Relaxed structures: RuCuAl4

Biaxial strain was applied to RuCuAl4 in the (100) plane. Positive strain is tensile. Indices refer to the conventional cell of the ordered crystal (Cmmm). On the tetragonal axes of the simpler crystal in which Cu and Ru aren't told apart, (100) is of the type {110}. The atoms and the rest of the lattice relaxed, so that the only stress is the imposed one.

RuCuAl4 (Cmmm), unstable to distortion according to a learned potential, relaxed in r2SCAN (VASP):
{"group": "Cmmm", "cell": {"a": 4.404, "b": 8.468, "c": 4.463}, "sites": [["Al", "4i", 0, 0.3465, 0], ["Al", "4j", 0, 0.1618, 0.5], ["Cu", "2a", 0, 0, 0], ["Ru", "2c", 0, 0.5, 0.5]]}

RuCuAl4 (Cmmm), unstable to distortion according to a learned potential, relaxed in PBEsol (VASP):
{"group": "Cmmm", "cell": {"a": 4.434, "b": 8.377, "c": 4.494}, "sites": [["Al", "4i", 0, 0.3461, 0], ["Al", "4j", 0, 0.162, 0.5], ["Cu", "2a", 0, 0, 0], ["Ru", "2c", 0, 0.5, 0.5]]}

RuCuAl4 (Cmmm), unstable to distortion according to a learned potential, relaxed in optB88-vdW (CP2K):
{"group": "Cmmm", "cell": {"a": 4.526, "b": 8.276, "c": 4.611}, "sites": [["Al", "4i", 0, 0.3446, 0], ["Al", "4j", 0, 0.1638, 0.5], ["Cu", "2a", 0, 0, 0], ["Ru", "2c", 0, 0.5, 0.5]]}

RuCuAl4 (Cmmm), -0.5% biaxial strain in the (100) plane, relaxed in r2SCAN (VASP):
{"group": "Cmmm", "cell": {"a": 4.423, "b": 8.426, "c": 4.441}, "sites": [["Al", "4i", 0, 0.3462, 0], ["Al", "4j", 0, 0.1621, 0.5], ["Cu", "2a", 0, 0, 0], ["Ru", "2c", 0, 0.5, 0.5]]}

RuCuAl4 (Cmmm), -0.5% biaxial strain in the (100) plane, relaxed in PBEsol (VASP):
{"group": "Cmmm", "cell": {"a": 4.452, "b": 8.335, "c": 4.471}, "sites": [["Al", "4i", 0, 0.3457, 0], ["Al", "4j", 0, 0.1622, 0.5], ["Cu", "2a", 0, 0, 0], ["Ru", "2c", 0, 0.5, 0.5]]}

RuCuAl4 (Cmmm), -0.5% biaxial strain in the (100) plane, relaxed in optB88-vdW (CP2K):
{"group": "Cmmm", "cell": {"a": 4.546, "b": 8.237, "c": 4.587}, "sites": [["Al", "4i", 0, 0.3443, 0], ["Al", "4j", 0, 0.164, 0.5], ["Cu", "2a", 0, 0, 0], ["Ru", "2c", 0, 0.5, 0.5]]}

RuCuAl4 (Cmmm), -1% biaxial strain in the (100) plane, relaxed in r2SCAN (VASP):
{"group": "Cmmm", "cell": {"a": 4.442, "b": 8.384, "c": 4.418}, "sites": [["Al", "4i", 0, 0.3459, 0], ["Al", "4j", 0, 0.1622, 0.5], ["Cu", "2a", 0, 0, 0], ["Ru", "2c", 0, 0.5, 0.5]]}

RuCuAl4 (Cmmm), -1% biaxial strain in the (100) plane, relaxed in PBEsol (VASP):
{"group": "Cmmm", "cell": {"a": 4.471, "b": 8.293, "c": 4.449}, "sites": [["Al", "4i", 0, 0.3454, 0], ["Al", "4j", 0, 0.1624, 0.5], ["Cu", "2a", 0, 0, 0], ["Ru", "2c", 0, 0.5, 0.5]]}

RuCuAl4 (Cmmm), -1% biaxial strain in the (100) plane, relaxed in optB88-vdW (CP2K):
{"group": "Cmmm", "cell": {"a": 4.567, "b": 8.196, "c": 4.564}, "sites": [["Al", "4i", 0, 0.344, 0], ["Al", "4j", 0, 0.1641, 0.5], ["Cu", "2a", 0, 0, 0], ["Ru", "2c", 0, 0.5, 0.5]]}

RuCuAl4 (Cmmm), -1.5% biaxial strain in the (100) plane, relaxed in r2SCAN (VASP):
{"group": "Cmmm", "cell": {"a": 4.46, "b": 8.341, "c": 4.396}, "sites": [["Al", "4i", 0, 0.3456, 0], ["Al", "4j", 0, 0.1624, 0.5], ["Cu", "2a", 0, 0, 0], ["Ru", "2c", 0, 0.5, 0.5]]}

RuCuAl4 (Cmmm), -1.5% biaxial strain in the (100) plane, relaxed in PBEsol (VASP):
{"group": "Cmmm", "cell": {"a": 4.489, "b": 8.251, "c": 4.426}, "sites": [["Al", "4i", 0, 0.3451, 0], ["Al", "4j", 0, 0.1625, 0.5], ["Cu", "2a", 0, 0, 0], ["Ru", "2c", 0, 0.5, 0.5]]}

RuCuAl4 (Cmmm), -1.5% biaxial strain in the (100) plane, relaxed in optB88-vdW (CP2K):
{"group": "Cmmm", "cell": {"a": 4.589, "b": 8.154, "c": 4.541}, "sites": [["Al", "4i", 0, 0.3437, 0], ["Al", "4j", 0, 0.1643, 0.5], ["Cu", "2a", 0, 0, 0], ["Ru", "2c", 0, 0.5, 0.5]]}

RuCuAl4 (Cmmm), -1.5% biaxial strain in the (100) plane, other dimensions held, relaxed in r2SCAN (VASP):
{"group": "Cmmm", "cell": {"a": 4.404, "b": 8.341, "c": 4.396}, "sites": [["Al", "4i", 0, 0.3456, 0], ["Al", "4j", 0, 0.1623, 0.5], ["Cu", "2a", 0, 0, 0], ["Ru", "2c", 0, 0.5, 0.5]]}

RuCuAl4 (Cmmm), -1.5% biaxial strain in the (100) plane, other dimensions held, relaxed in PBEsol (VASP):
{"group": "Cmmm", "cell": {"a": 4.434, "b": 8.251, "c": 4.426}, "sites": [["Al", "4i", 0, 0.3451, 0], ["Al", "4j", 0, 0.1624, 0.5], ["Cu", "2a", 0, 0, 0], ["Ru", "2c", 0, 0.5, 0.5]]}

RuCuAl4 (Cmmm), -1.5% biaxial strain in the (100) plane, other dimensions held, relaxed in optB88-vdW (CP2K):
{"group": "Cmmm", "cell": {"a": 4.526, "b": 8.154, "c": 4.541}, "sites": [["Al", "4i", 0, 0.3436, 0], ["Al", "4j", 0, 0.1641, 0.5], ["Cu", "2a", 0, 0, 0], ["Ru", "2c", 0, 0.5, 0.5]]}
